Relaxed structures from a DFT study of Mn on Ga's site in GaAs (F-43m)

They can include metastable forms and reference structures, such as a clean host or a free molecule. Learned potentials proposed many of the starting structures, and made any amorphous part.

A periodic cell (As27Ga26Mn, charge +2, net moment 2 μB), relaxed in r2SCAN with forces of up to 0.15 eV/Å left:
54
Lattice="-8.502 0 8.502 0 8.502 8.502 -8.502 8.502 0" pbc="T T T"
Ga -5.671 5.677 0.021
Ga -5.654 2.853 2.82
Ga -2.847 0.039 2.861
Ga -0.043 2.846 2.852
Ga -8.478 5.655 2.873
As -4.25 4.26 4.252
As -7.084 7.091 4.267
As -9.923 9.922 4.278
Ga -5.657 0.042 5.641
Ga -8.463 2.843 5.648
Ga -0.034 5.661 5.632
Ga -2.846 2.853 5.677
Ga -11.327 5.662 5.679
Ga -5.658 5.684 5.668
Ga -8.502 8.508 5.682
Ga -5.671 11.338 5.675
As -7.087 4.257 7.082
As -9.924 7.08 7.094
As -4.238 7.1 7.078
As -12.753 9.919 7.091
As -7.085 9.919 7.093
As -9.912 12.753 7.084
Ga -11.306 2.826 8.511
Ga -5.69 2.832 8.475
Ga -8.5 5.677 8.5
Ga -2.835 5.678 8.476
Ga -11.337 8.508 8.503
Ga -5.665 8.512 8.499
Ga -8.502 11.344 8.502
Mn -8.497 16.934 8.518
As -9.917 4.255 9.918
As -12.766 7.095 9.928
As -7.078 7.081 9.913
As -15.624 9.902 9.931
As -9.92 9.917 9.915
As -4.244 9.921 9.912
As -12.753 12.741 9.915
As -7.093 12.754 9.926
As -9.92 15.566 9.983
Ga -11.344 5.68 11.328
Ga -5.676 5.664 11.326
Ga -14.173 8.519 11.347
Ga -8.5 8.507 11.318
Ga -11.332 11.335 11.328
As -9.925 7.095 12.74
As -7.08 9.922 12.726
As -15.58 12.735 12.748
As -12.754 9.927 12.756
As -9.928 12.728 12.768
As -12.753 15.566 12.756
Ga -11.329 8.527 14.158
As -15.586 15.576 15.532
As -9.858 9.888 15.582
As -12.752 12.74 15.597

A periodic cell (As27Ga26Mn, charge +2, net moment 4 μB), relaxed in r2SCAN:
54
Lattice="-8.502 0 8.502 0 8.502 8.502 -8.502 8.502 0" pbc="T T T"
Ga -0.013 2.828 2.835
Ga -5.673 2.868 2.828
Ga -2.863 0.043 2.861
Ga -8.495 5.688 2.857
As -4.25 4.249 4.252
As -7.077 7.083 4.268
As -9.922 9.915 4.271
Ga -5.643 0.043 5.637
Ga -2.829 2.868 5.672
Ga -11.331 5.672 5.675
Ga -5.672 5.669 5.673
Ga -8.503 8.512 5.679
Ga -5.676 11.348 5.677
As -7.093 4.226 7.085
As -9.916 7.068 7.089
As -4.267 7.087 7.077
As -12.733 9.915 7.08
As -7.091 9.915 7.093
As -9.911 12.767 7.09
Ga -5.668 2.827 8.484
Ga -14.151 5.689 8.513
Ga -8.502 5.667 8.502
Ga -2.849 5.694 8.482
Ga -11.327 8.513 8.501
Ga -5.676 8.515 8.505
Ga -2.833 11.326 8.499
Ga -8.5 11.362 8.504
Mn -8.49 16.969 8.515
As -9.917 4.226 9.912
As -12.736 7.082 9.927
As -7.089 7.071 9.914
As -15.566 9.862 9.941
As -9.912 9.915 9.912
As -4.266 9.919 9.921
As -12.755 12.738 9.922
As -7.089 12.768 9.917
As -9.944 15.591 9.956
Ga -11.331 5.669 11.331
Ga -5.677 5.672 11.326
Ga -8.498 8.515 11.325
Ga -11.328 11.348 11.327
Ga -14.14 8.515 11.367
As -9.926 7.088 12.737
As -7.083 9.92 12.737
As -12.751 9.933 12.755
As -15.582 12.738 12.751
As -9.924 12.737 12.756
As -12.754 15.558 12.752
Ga -11.356 8.525 14.15
Ga -8.517 5.694 14.151
Ga -8.509 11.326 14.17
As -9.92 9.855 15.584
As -12.75 12.737 15.583
As -15.551 15.591 15.562

A periodic cell (As27Ga26Mn, net moment 4 μB), relaxed in r2SCAN:
54
Lattice="-8.502 0 8.502 0 8.502 8.502 -8.502 8.502 0" pbc="T T T"
Ga -2.824 0.025 2.824
Ga -5.667 2.836 2.835
Ga -8.504 5.657 2.849
As -7.082 7.089 4.246
As -9.907 9.924 4.247
As -4.251 4.25 4.251
Ga -5.68 0.025 5.677
Ga -8.523 2.843 5.68
Ga -2.838 2.835 5.664
Ga -11.333 5.679 5.673
Ga -5.667 5.679 5.664
Ga -8.497 8.503 5.666
As -7.082 4.254 7.082
As -9.914 7.091 7.09
As -4.247 7.088 7.08
As -12.758 9.923 7.096
As -7.082 9.922 7.084
As -9.922 12.744 7.081
Ga -11.323 2.841 8.483
Ga -5.677 2.848 8.518
Ga -14.158 5.659 8.502
Ga -8.502 5.667 8.502
Ga -2.847 5.661 8.497
Ga -11.339 8.504 8.507
Ga -5.665 8.503 8.497
Ga -8.503 11.338 8.501
Mn -8.49 16.951 8.514
As -9.921 4.253 9.922
As -12.758 7.089 9.922
As -7.088 7.09 9.915
As -15.596 9.918 9.914
As -9.921 9.922 9.921
As -4.246 9.923 9.909
As -7.082 12.746 9.921
As -12.759 12.752 9.926
As -9.932 15.534 9.932
Ga -8.483 2.85 11.329
Ga -11.34 5.679 11.336
Ga -5.67 5.68 11.331
Ga -14.175 8.539 11.332
Ga -8.507 8.503 11.337
Ga -11.34 11.342 11.341
As -15.577 12.753 12.747
As -9.923 7.088 12.756
As -12.75 9.923 12.756
As -7.096 9.924 12.756
As -9.925 12.751 12.764
As -12.752 15.588 12.754
Ga -8.504 5.659 14.154
Ga -11.327 8.538 14.177
Ga -14.164 11.342 14.167
As -9.899 9.905 15.604
As -12.741 12.75 15.583
As -15.576 15.534 15.572

A periodic cell (As27Ga26Mn, charge -2, net moment 4 μB), relaxed in r2SCAN with forces of up to 0.11 eV/Å left:
54
Lattice="-8.502 0 8.502 0 8.502 8.502 -8.502 8.502 0" pbc="T T T"
As -7.095 7.085 4.229
As -9.928 9.917 4.232
As -4.251 4.252 4.251
Ga -5.669 5.69 5.666
Ga -8.505 8.507 5.652
Ga -11.341 11.321 5.666
Ga -8.47 14.17 5.701
As -7.08 4.255 7.079
As -9.922 7.087 7.08
As -4.232 7.083 7.095
As -12.775 9.916 7.076
As -7.079 9.916 7.083
As -9.924 12.745 7.082
Mn -8.5 0.033 8.503
Ga -8.503 5.666 8.501
Ga -11.352 8.507 8.497
Ga -5.652 8.504 8.508
Ga -14.168 11.34 8.526
Ga -8.5 11.338 8.504
Ga -11.305 14.169 8.54
As -9.924 4.254 9.925
As -12.775 7.085 9.906
As -7.081 7.084 9.925
As -9.922 9.916 9.924
As -4.227 9.912 9.93
As -15.588 9.954 9.922
As -7.076 12.745 9.926
As -12.754 12.763 9.923
As -9.858 15.588 9.86
Ga -11.341 5.69 11.333
Ga -14.187 8.541 11.318
Ga -16.981 11.342 11.342
Ga -11.341 11.345 11.347
Ga -5.663 11.316 11.338
Ga -8.539 14.166 11.303
Ga -11.294 16.922 11.301
Ga -8.498 8.505 11.353
Ga -14.157 14.17 11.352
As -9.912 7.082 12.771
As -12.752 9.912 12.754
As -7.073 9.913 12.774
As -15.585 12.766 12.757
As -9.917 12.764 12.758
As -12.753 15.61 12.753
Ga -11.319 8.54 14.187
Ga -14.159 11.345 14.164
Ga -8.526 11.334 14.167
Ga -11.348 14.168 14.155
Ga -14.207 16.922 14.209
As -9.914 9.945 15.587
As -12.743 12.761 15.586
As -15.646 15.588 15.647
Ga -11.334 11.332 16.979
Ga -14.2 14.163 16.961

A periodic cell (As27Ga26Mn, charge -4, net moment 2 μB), relaxed in r2SCAN with forces of up to 0.17 eV/Å left:
54
Lattice="-8.502 0 8.502 0 8.502 8.502 -8.502 8.502 0" pbc="T T T"
Ga -2.839 5.667 2.828
As -7.09 7.079 4.227
As -9.924 9.919 4.242
As -4.248 4.251 4.255
Ga -5.667 5.674 5.674
Ga -8.485 8.494 5.657
Ga -11.333 11.318 5.684
Ga -8.468 14.163 5.698
As -7.084 4.245 7.084
As -9.925 7.098 7.084
As -4.218 7.079 7.096
As -12.778 9.915 7.085
As -7.068 9.929 7.083
As -9.913 12.762 7.093
Mn -8.504 0.087 8.474
Ga -8.495 5.662 8.507
Ga -11.353 8.489 8.516
Ga -5.638 8.501 8.503
Ga -8.492 11.327 8.509
Ga -5.713 14.163 8.453
Ga -14.181 11.321 8.557
Ga -11.279 14.19 8.571
As -9.817 15.65 9.842
As -9.921 4.245 9.918
As -12.793 7.078 9.907
As -7.079 7.1 9.922
As -15.6 9.921 9.931
As -9.931 9.928 9.929
As -4.221 9.924 9.928
As -12.76 12.769 9.918
As -7.085 12.769 9.921
Ga -14.195 8.523 11.327
Ga -16.975 11.319 11.338
Ga -5.666 11.324 11.335
Ga -14.163 14.164 11.35
Ga -8.551 14.179 11.297
Ga -11.281 16.935 11.295
Ga -8.505 8.494 11.358
Ga -11.356 11.337 11.353
As -12.753 9.903 12.746
As -12.748 15.616 12.747
As -9.922 7.07 12.771
As -7.078 9.919 12.769
As -15.587 12.761 12.752
As -9.932 12.773 12.752
Ga -11.327 8.521 14.18
Ga -14.152 11.326 14.155
Ga -8.536 11.337 14.163
Ga -11.344 14.162 14.168
Ga -14.205 16.93 14.206
As -9.932 9.941 15.56
As -12.751 12.764 15.584
As -15.654 15.598 15.634
Ga -11.33 11.325 16.964

A periodic cell (As27Ga26Mn, charge -3, net moment 3 μB), relaxed in r2SCAN:
54
Lattice="-8.502 0 8.502 0 8.502 8.502 -8.502 8.502 0" pbc="T T T"
As -4.253 4.263 4.247
As -7.087 7.082 4.228
As -9.925 9.914 4.231
Ga -5.67 5.68 5.679
Ga -8.498 8.495 5.653
Ga -11.339 11.312 5.665
Ga -8.461 14.172 5.71
As -7.084 4.244 7.082
As -9.925 7.088 7.08
As -4.223 7.079 7.093
As -12.777 9.916 7.077
As -7.082 9.914 7.083
As -9.928 12.751 7.075
Mn -8.515 0.081 8.49
Ga -8.502 5.657 8.505
Ga -11.354 8.499 8.503
Ga -5.643 8.499 8.505
Ga -14.166 11.324 8.538
Ga -8.498 11.342 8.503
Ga -11.286 14.171 8.551
As -9.926 4.241 9.918
As -12.781 7.082 9.91
As -7.079 7.086 9.921
As -15.581 9.945 9.93
As -9.922 9.917 9.919
As -4.228 9.911 9.93
As -12.75 12.765 9.918
As -7.079 12.752 9.922
As -9.842 15.603 9.857
Ga -11.33 5.683 11.327
Ga -14.183 8.535 11.322
Ga -16.973 11.325 11.342
Ga -5.664 11.318 11.339
Ga -8.531 14.174 11.303
Ga -11.288 16.915 11.3
Ga -8.5 8.499 11.354
Ga -11.338 11.337 11.352
Ga -14.152 14.16 11.355
As -9.921 12.774 12.742
As -9.917 7.083 12.778
As -12.752 9.907 12.753
As -7.08 9.912 12.772
As -15.589 12.764 12.757
As -12.754 15.617 12.755
Ga -11.317 8.539 14.192
Ga -14.154 11.335 14.167
Ga -8.532 11.342 14.157
Ga -11.346 14.163 14.159
Ga -14.211 16.917 14.215
As -9.938 9.969 15.564
As -12.761 12.771 15.583
As -15.656 15.602 15.656
Ga -11.35 11.337 16.971
Ga -14.206 14.175 16.964

A periodic cell (As27Ga26Mn, charge -1, net moment 5 μB), relaxed in r2SCAN:
54
Lattice="-8.502 0 8.502 0 8.502 8.502 -8.502 8.502 0" pbc="T T T"
Ga -5.674 2.846 2.83
As -7.089 7.093 4.242
As -9.924 9.925 4.245
As -4.252 4.263 4.25
Ga -2.831 2.846 5.669
Ga -5.672 5.686 5.668
Ga -8.506 8.508 5.661
As -7.081 4.253 7.082
As -9.918 7.087 7.085
As -4.244 7.091 7.088
As -12.757 9.926 7.079
As -7.084 9.921 7.086
As -9.917 12.767 7.087
Ga -8.502 5.664 8.502
Ga -11.343 8.508 8.498
Ga -5.661 8.507 8.505
Ga -14.179 11.332 8.52
Ga -8.502 11.346 8.502
Ga -11.343 14.17 8.527
Mn -8.495 16.945 8.509
As -9.922 4.253 9.923
As -12.76 7.093 9.915
As -7.084 7.086 9.921
As -15.59 9.932 9.914
As -9.918 9.921 9.92
As -4.246 9.925 9.926
As -12.76 12.744 9.919
As -7.087 12.768 9.916
As -9.954 15.562 9.95
Ga -11.335 5.686 11.333
Ga -14.179 8.54 11.325
Ga -8.499 8.507 11.343
Ga -16.984 11.332 11.326
Ga -11.34 11.339 11.343
Ga -14.17 14.164 11.336
Ga -8.53 14.171 11.341
Ga -11.341 16.986 11.34
As -15.586 12.744 12.746
As -9.915 7.091 12.761
As -12.75 9.916 12.756
As -7.078 9.925 12.759
As -9.916 12.744 12.764
As -12.752 15.581 12.754
Ga -11.324 8.537 14.183
Ga -14.163 11.339 14.165
Ga -8.522 11.328 14.183
Ga -16.978 14.17 14.164
Ga -11.335 14.163 14.171
Ga -14.165 16.986 14.166
As -9.908 9.923 15.599
As -12.741 12.743 15.59
As -15.554 15.562 15.554
Ga -11.324 11.328 16.985
Ga -14.164 14.17 16.977

A periodic cell (As27Ga26Mn, charge +1, net moment 3 μB), relaxed in r2SCAN with forces of up to 0.10 eV/Å left:
54
Lattice="-8.502 0 8.502 0 8.502 8.502 -8.502 8.502 0" pbc="T T T"
Ga -0.014 2.825 2.837
Ga -5.676 2.861 2.827
Ga -2.83 5.657 2.832
Ga -2.862 0.049 2.858
Ga -8.492 5.684 2.857
As -4.25 4.248 4.251
As -7.075 7.088 4.269
As -9.918 9.919 4.273
Ga -5.645 0.049 5.64
Ga -2.827 2.862 5.673
Ga -11.329 5.67 5.676
Ga -5.672 5.657 5.67
Ga -8.498 8.501 5.682
Ga -5.674 11.341 5.676
As -7.095 4.23 7.085
As -9.912 7.078 7.09
As -4.27 7.093 7.073
As -12.729 9.917 7.085
As -7.089 9.926 7.09
As -9.91 12.772 7.091
Ga -5.666 2.825 8.481
Ga -14.149 5.685 8.519
Ga -8.503 5.658 8.501
Ga -2.852 5.691 8.478
Ga -11.321 8.501 8.506
Ga -5.681 8.502 8.5
Ga -2.836 11.323 8.502
Ga -8.5 11.35 8.504
Mn -8.49 16.971 8.514
As -9.915 4.23 9.912
As -12.732 7.089 9.93
As -7.092 7.079 9.913
As -15.569 9.86 9.936
As -9.913 9.926 9.915
As -4.27 9.921 9.916
As -12.756 12.745 9.925
As -7.09 12.774 9.915
As -9.94 15.596 9.949
Ga -5.678 5.672 11.325
Ga -8.504 8.503 11.323
Ga -11.328 11.341 11.329
Ga -14.139 8.506 11.368
As -9.929 7.092 12.736
As -7.088 9.923 12.734
As -12.751 9.942 12.754
As -15.58 12.747 12.75
As -9.926 12.748 12.756
As -12.753 15.567 12.753
Ga -11.357 8.517 14.148
Ga -8.519 5.691 14.15
Ga -8.509 11.322 14.167
As -9.918 9.855 15.589
As -12.749 12.746 15.582
As -15.555 15.596 15.569

A periodic cell (As64Ga63Mn, net moment 4 μB), relaxed in r2SCAN:
128
Lattice="-11.336 0 11.336 0 11.336 11.336 -11.336 11.336 0" pbc="T T T"
Mn -11.332 11.328 0.005
Ga -2.812 0.006 2.814
Ga -5.662 2.831 2.829
Ga -8.501 5.665 2.835
As -4.25 4.249 4.249
As -9.916 9.92 4.243
As -12.74 12.757 4.242
As -7.085 7.085 4.251
Ga -5.668 0.006 5.668
Ga -8.506 2.832 5.673
Ga -2.83 2.832 5.662
Ga -11.338 5.666 5.672
Ga -5.668 5.67 5.667
Ga -14.167 8.506 5.669
Ga -8.505 8.507 5.665
Ga -11.33 11.335 5.661
As -7.087 4.249 7.086
As -9.92 7.084 7.084
As -4.251 7.085 7.084
As -12.75 9.922 7.084
As -7.082 9.918 7.082
As -15.588 12.751 7.085
As -9.916 12.754 7.082
As -12.753 15.584 7.08
Ga -8.524 0.006 8.522
Ga -5.675 2.832 8.506
Ga -14.169 5.673 8.503
Ga -8.506 5.67 8.505
Ga -2.836 5.665 8.499
Ga -17.004 8.506 8.506
Ga -11.336 8.503 8.501
Ga -5.665 8.508 8.504
Ga -14.169 11.335 8.503
Ga -8.498 11.337 8.499
Ga -11.334 14.171 8.499
As -9.921 4.248 9.921
As -12.751 7.088 9.921
As -7.084 7.085 9.92
As -15.588 9.922 9.922
As -9.918 9.921 9.918
As -4.242 9.92 9.915
As -18.432 12.756 9.932
As -12.753 12.755 9.919
As -7.081 12.753 9.917
As -15.591 15.584 9.919
As -9.916 15.587 9.917
As -12.756 18.414 9.915
Ga -17 5.666 11.335
Ga -11.336 5.668 11.336
Ga -5.67 5.668 11.336
Ga -14.171 8.504 11.336
Ga -8.501 8.504 11.335
Ga -17.012 11.335 11.341
Ga -11.336 11.337 11.336
Ga -5.66 11.334 11.33
Ga -14.173 14.171 11.338
Ga -8.499 14.17 11.333
Ga -11.336 17.006 11.336
Ga -14.173 19.831 11.342
Ga -19.845 14.18 11.363
As -7.083 9.922 12.75
As -4.24 12.755 12.74
As -12.751 4.247 12.752
As -15.588 7.085 12.752
As -9.92 7.089 12.752
As -18.431 9.921 12.756
As -12.754 9.921 12.754
As -21.249 12.761 12.763
As -15.59 12.753 12.755
As -9.919 12.755 12.753
As -18.417 15.596 12.757
As -12.755 15.587 12.755
As -7.081 15.584 12.753
As -15.596 18.412 12.754
As -9.917 18.415 12.756
As -12.754 21.211 12.757
Ga -14.167 5.67 14.166
Ga -8.501 5.675 14.171
Ga -17.008 8.508 14.167
Ga -11.336 8.504 14.171
Ga -5.668 8.507 14.166
Ga -14.173 11.337 14.173
Ga -8.503 11.335 14.168
Ga -19.841 11.367 14.169
Ga -22.644 14.183 14.166
Ga -17.008 14.172 14.174
Ga -11.338 14.171 14.173
Ga -14.173 17.005 14.174
Ga -11.345 19.828 14.178
As -12.752 7.084 15.588
As -15.59 9.918 15.59
As -9.921 9.922 15.588
As -18.412 12.752 15.595
As -12.755 12.754 15.59
As -7.084 12.75 15.587
As -21.25 15.597 15.593
As -15.589 15.586 15.59
As -9.919 15.585 15.591
As -18.419 18.427 15.587
As -12.754 18.41 15.599
As -15.58 21.256 15.581
Ga -11.334 5.668 17.002
Ga -14.168 8.507 17.006
Ga -8.505 8.506 17.003
Ga -17.002 11.343 17.005
Ga -11.342 11.334 17.011
Ga -19.833 14.172 17.001
Ga -14.173 14.172 17.009
Ga -17.003 17.01 17.004
As -12.756 9.919 18.429
As -15.591 12.751 18.416
As -9.931 12.756 18.43
As -18.417 15.586 18.419
As -12.755 15.595 18.418
As -21.252 18.411 18.41
As -15.586 18.425 18.422
As -18.428 21.256 18.428
Ga -14.164 11.366 19.842
Ga -16.998 14.172 19.835
Ga -11.363 14.18 19.845
Ga -19.834 17.005 19.835
Ga -22.664 19.829 19.83
As -12.755 12.757 21.249
As -15.588 15.594 21.253
As -18.41 18.412 21.254
As -21.254 21.211 21.251
Ga -14.16 14.177 22.645
Ga -19.834 19.83 22.665

A periodic cell (As64Ga63Mn, charge +1, net moment 3 μB), relaxed in r2SCAN:
128
Lattice="-11.336 0 11.336 0 11.336 11.336 -11.336 11.336 0" pbc="T T T"
Ga -5.668 5.669 0.006
Mn -11.334 11.338 0.004
Ga -2.85 0.018 2.847
Ga -5.675 2.842 2.834
Ga -8.504 5.68 2.833
Ga -2.832 5.661 2.83
Ga -11.333 8.521 2.843
Ga -5.661 8.499 2.838
Ga -11.335 14.155 2.831
As -4.251 4.25 4.25
As -7.084 7.086 4.252
As -9.909 9.924 4.263
As -12.751 12.751 4.262
Ga -5.67 0.018 5.667
Ga -8.503 2.842 5.661
Ga -2.836 2.843 5.673
Ga -11.332 5.669 5.669
Ga -5.669 5.671 5.667
Ga -0.008 5.67 5.667
Ga -14.169 8.506 5.673
Ga -8.499 8.499 5.676
Ga -2.838 8.501 5.661
Ga -11.332 11.335 5.679
Ga -5.667 11.329 5.669
Ga -8.501 14.171 5.671
As -7.086 4.25 7.085
As -9.921 7.08 7.089
As -4.253 7.086 7.084
As -12.752 9.916 7.09
As -7.088 9.918 7.087
As -15.584 12.752 7.088
As -9.917 12.759 7.09
As -12.754 15.591 7.089
Ga -8.491 0.018 8.486
Ga -5.663 2.843 8.499
Ga -14.17 5.664 8.504
Ga -8.507 5.661 8.504
Ga -2.833 5.681 8.502
Ga -16.999 8.506 8.504
Ga -11.335 8.499 8.506
Ga -5.675 8.501 8.498
Ga -14.166 11.337 8.506
Ga -8.505 11.337 8.504
Ga -11.336 14.177 8.505
Ga -5.673 14.172 8.5
As -9.929 4.232 9.921
As -12.754 7.079 9.918
As -7.091 7.081 9.919
As -15.582 9.916 9.92
As -9.922 9.919 9.92
As -4.263 9.93 9.908
As -18.411 12.75 9.921
As -12.753 12.758 9.919
As -7.092 12.759 9.916
As -15.583 15.591 9.918
As -9.918 15.596 9.918
As -12.749 18.435 9.922
Ga -11.338 5.664 11.334
Ga -5.669 5.67 11.326
Ga -19.831 8.522 11.342
Ga -14.166 8.499 11.337
Ga -8.509 8.501 11.333
Ga -2.837 8.53 11.325
Ga -16.993 11.335 11.341
Ga -11.337 11.34 11.335
Ga -5.681 11.338 11.332
Ga -19.844 14.154 11.334
Ga -14.167 14.176 11.336
Ga -8.506 14.177 11.336
Ga -2.835 14.155 11.322
Ga -11.335 17.014 11.338
As -12.75 4.233 12.744
As -7.093 9.918 12.749
As -4.261 12.752 12.748
As -15.583 7.08 12.752
As -9.922 7.079 12.75
As -18.409 9.925 12.764
As -12.752 9.919 12.75
As -21.23 12.715 12.78
As -15.583 12.759 12.755
As -9.922 12.758 12.751
As -18.422 15.58 12.755
As -12.755 15.596 12.754
As -7.089 15.592 12.753
As -15.588 18.428 12.752
As -9.921 18.435 12.752
As -12.766 21.265 12.777
Ga -8.508 5.666 14.165
Ga -11.339 8.501 14.164
Ga -5.677 8.508 14.164
Ga -19.809 11.348 14.2
Ga -14.168 11.337 14.167
Ga -8.509 11.338 14.164
Ga -17 14.171 14.171
Ga -11.337 14.177 14.167
Ga -14.168 17.015 14.167
As -12.752 7.081 15.581
As -15.585 9.918 15.584
As -9.923 9.918 15.579
As -18.4 12.759 15.607
As -12.757 12.759 15.581
As -7.09 12.752 15.582
As -21.253 15.581 15.587
As -15.587 15.594 15.586
As -9.919 15.592 15.583
As -18.426 18.419 15.583
As -12.754 18.423 15.591
As -15.596 21.249 15.593
Ga -8.508 8.508 16.995
Ga -11.341 11.338 16.991
Ga -14.172 14.172 17
Ga -17.006 17.011 17.002
As -12.764 9.93 18.41
As -15.607 12.76 18.401
As -9.925 12.753 18.412
As -18.422 15.594 18.421
As -12.757 15.585 18.416
As -21.256 18.427 18.42
As -15.585 18.418 18.422
As -18.415 21.249 18.413
Ga -11.344 8.529 19.833
Ga -14.196 11.359 19.811
Ga -11.353 14.156 19.836
Ga -19.841 17.015 19.84
As -12.771 12.717 21.237
As -21.233 21.265 21.242
As -15.591 15.583 21.252
As -18.417 18.424 21.255

A periodic cell (As64Ga63Mn, charge -1, net moment 5 μB), relaxed in r2SCAN:
128
Lattice="-11.336 0 11.336 0 11.336 11.336 -11.336 11.336 0" pbc="T T T"
As -4.251 4.254 4.25
As -7.088 7.092 4.248
As -9.924 9.923 4.237
As -12.755 12.754 4.239
Ga -5.669 5.674 5.667
Ga -8.512 8.514 5.66
Ga -11.339 11.337 5.655
Ga -14.165 14.166 5.662
As -7.087 4.254 7.085
As -9.92 7.085 7.082
As -4.25 7.091 7.086
As -12.754 9.921 7.082
As -7.083 9.921 7.082
As -15.59 12.755 7.081
As -9.921 12.754 7.081
As -12.754 15.592 7.082
Ga -8.509 5.666 8.508
Ga -11.339 8.501 8.499
Ga -5.662 8.513 8.51
Ga -14.173 11.336 8.499
Ga -8.5 11.34 8.499
Ga -17.01 14.167 8.507
Ga -11.335 14.174 8.498
Ga -14.164 17.013 8.508
As -9.919 4.242 9.919
As -12.752 7.083 9.92
As -7.083 7.085 9.919
As -15.59 9.921 9.919
As -9.919 9.92 9.918
As -4.239 9.922 9.923
As -18.433 12.754 9.917
As -12.754 12.756 9.918
As -7.082 12.753 9.921
As -15.59 15.592 9.918
As -9.92 15.592 9.919
As -12.752 18.436 9.921
Ga -11.336 5.656 11.336
Ga -14.172 8.501 11.333
Ga -8.5 8.501 11.338
Ga -17.017 11.337 11.334
Ga -11.336 11.338 11.336
Ga -5.656 11.337 11.338
Ga -14.173 14.174 11.337
Ga -8.5 14.174 11.334
Ga -17.008 17.001 11.343
Ga -11.337 17.017 11.335
Mn -11.335 22.651 11.338
Ga -19.844 14.165 11.362
Ga -14.172 19.838 11.367
As -18.435 9.923 12.748
As -12.753 4.242 12.753
As -15.59 7.086 12.752
As -9.92 7.083 12.752
As -12.754 9.92 12.754
As -7.083 9.921 12.753
As -21.246 12.769 12.761
As -15.59 12.754 12.751
As -9.918 12.756 12.754
As -4.24 12.754 12.755
As -18.418 15.591 12.751
As -12.753 15.592 12.752
As -7.083 15.592 12.754
As -15.599 18.41 12.754
As -9.922 18.436 12.75
As -12.778 21.237 12.775
Ga -14.164 5.666 14.163
Ga -17.011 8.514 14.161
Ga -11.334 8.501 14.172
Ga -14.173 11.34 14.172
Ga -8.5 11.336 14.173
Ga -19.847 11.368 14.161
Ga -22.646 14.165 14.163
Ga -17.009 14.171 14.172
Ga -11.338 14.174 14.173
Ga -5.663 14.166 14.164
Ga -19.838 16.999 14.17
Ga -14.174 17.005 14.174
Ga -8.51 17.014 14.162
Ga -17.005 19.833 14.172
Ga -11.369 19.839 14.169
Ga -14.172 22.644 14.171
As -12.753 7.085 15.59
As -15.589 9.921 15.589
As -9.919 9.921 15.59
As -18.416 12.75 15.592
As -12.751 12.753 15.591
As -7.082 12.755 15.59
As -21.257 15.591 15.59
As -15.587 15.583 15.588
As -9.919 15.592 15.589
As -18.422 18.418 15.586
As -12.753 18.41 15.598
As -15.597 21.252 15.596
Ga -14.162 8.513 17.01
Ga -17.004 11.346 17.004
Ga -11.334 11.337 17.017
Ga -19.836 14.171 16.998
Ga -14.172 14.17 17.01
Ga -8.509 14.166 17.009
Ga -22.665 17.002 17
Ga -17.004 17.001 17.004
Ga -11.344 17.001 17.008
Ga -19.836 19.833 17.004
Ga -14.173 19.833 17.003
Ga -17.004 22.666 17.004
As -12.749 9.923 18.435
As -15.591 12.75 18.417
As -9.918 12.754 18.433
As -18.42 15.583 18.421
As -12.75 15.59 18.419
As -21.254 18.411 18.41
As -15.585 18.418 18.423
As -18.412 21.252 18.412
Ga -14.161 11.367 19.847
Ga -16.998 14.17 19.837
Ga -11.363 14.163 19.846
Ga -19.834 17.005 19.834
Ga -14.17 16.998 19.838
Ga -22.641 19.839 19.838
Ga -17.004 19.833 19.836
Ga -19.837 22.644 19.836
As -12.761 12.766 21.248
As -21.233 21.237 21.232
As -15.589 15.59 21.258
As -18.409 18.41 21.255
Ga -14.163 14.163 22.645
Ga -19.838 19.839 22.64
Ga -17 17.001 22.664

A periodic cell (As27Ga26Mn, charge +1, net moment 3 μB), relaxed in HSE06:
54
Lattice="-8.502 0 8.502 0 8.502 8.502 -8.502 8.502 0" pbc="T T T"
Ga -0.014 2.829 2.834
Ga -5.674 2.854 2.83
Ga -2.829 5.66 2.833
Ga -2.865 0.055 2.859
Ga -8.49 5.677 2.857
As -4.251 4.252 4.251
As -7.076 7.089 4.264
As -9.913 9.921 4.271
Ga -5.644 0.055 5.638
Ga -2.83 2.857 5.67
Ga -11.327 5.669 5.678
Ga -5.672 5.66 5.67
Ga -8.497 8.499 5.681
Ga -5.674 11.339 5.678
As -7.094 4.234 7.083
As -9.912 7.08 7.093
As -4.267 7.093 7.073
As -12.732 9.921 7.089
As -7.09 9.926 7.091
As -9.914 12.767 7.088
Ga -5.669 2.828 8.481
Ga -14.149 5.678 8.519
Ga -8.503 5.656 8.502
Ga -2.85 5.688 8.475
Ga -11.324 8.5 8.508
Ga -5.679 8.502 8.499
Ga -2.832 11.323 8.497
Ga -8.499 11.352 8.504
Mn -8.494 16.968 8.509
As -9.92 4.234 9.911
As -12.737 7.087 9.929
As -7.093 7.081 9.91
As -9.912 9.926 9.914
As -4.268 9.926 9.911
As -12.755 12.746 9.922
As -7.086 12.77 9.919
As -15.55 9.884 9.958
As -9.966 15.57 9.979
Ga -5.68 5.672 11.323
Ga -8.504 8.502 11.325
Ga -11.326 11.339 11.329
Ga -14.137 8.505 11.368
As -9.929 7.094 12.741
As -7.095 9.926 12.738
As -12.75 9.94 12.756
As -15.582 12.746 12.752
As -9.922 12.747 12.756
As -12.753 15.568 12.753
Ga -8.522 5.687 14.151
Ga -11.354 8.518 14.153
Ga -8.514 11.324 14.171
As -15.527 15.57 15.54
As -9.935 9.879 15.569
As -12.748 12.746 15.585
